Relaxed structures: AgCuAl2

The amount of Li in AgCuAl2 was varied, by putting it in place of one Ag atom in cells of 32 and 16 atoms. In each cell the atoms and the lattice relaxed.

AgCuAl2 (P4mm), relaxed in rev-vdW-DF2 (VASP):
{"group": "P4mm", "cell": {"a": 2.814, "c": 7.698}, "sites": [["Ag", "1a", 0, 0, 0.0113], ["Al", "1a", 0, 0, 0.4768], ["Al", "1b", 0.5, 0.5, 0.7469], ["Cu", "1b", 0.5, 0.5, 0.265]]}

Li substituting for Ag in AgCuAl2 (P4mm), 12.5% Li, relaxed in rev-vdW-DF2 (VASP):
{"group": "I4mm", "cell": {"a": 7.894, "c": 15.568}, "sites": [["Ag", "2a", 0, 0, 0.5048], ["Ag", "4b", 0, 0.5, 0.0035], ["Ag", "8c", 0.2432, 0.2432, 0.0049], ["Al", "2a", 0, 0, 0.2323], ["Al", "2a", 0, 0, 0.737], ["Al", "4b", 0, 0.5, 0.2421], ["Al", "8c", 0.25, 0.25, 0.238], ["Al", "8d", 0, 0.2473, 0.8747], ["Al", "8d", 0, 0.2477, 0.3728], ["Cu", "8d", 0, 0.2505, 0.6312], ["Cu", "8d", 0, 0.2572, 0.1325], ["Li", "2a", 0, 0, 0.0183]]}

Li substituting for Ag in AgCuAl2 (P4mm), 25% Li, relaxed in rev-vdW-DF2 (VASP):
{"group": "I4mm", "cell": {"a": 5.599, "c": 15.428}, "sites": [["Ag", "2a", 0, 0, 0.505], ["Ag", "4b", 0, 0.5, 0.0044], ["Al", "2a", 0, 0, 0.2356], ["Al", "2a", 0, 0, 0.7379], ["Al", "4b", 0, 0.5, 0.2356], ["Al", "8c", 0.2487, 0.2487, 0.8752], ["Cu", "8c", 0.2481, 0.2481, 0.6311], ["Li", "2a", 0, 0, 0.0163]]}
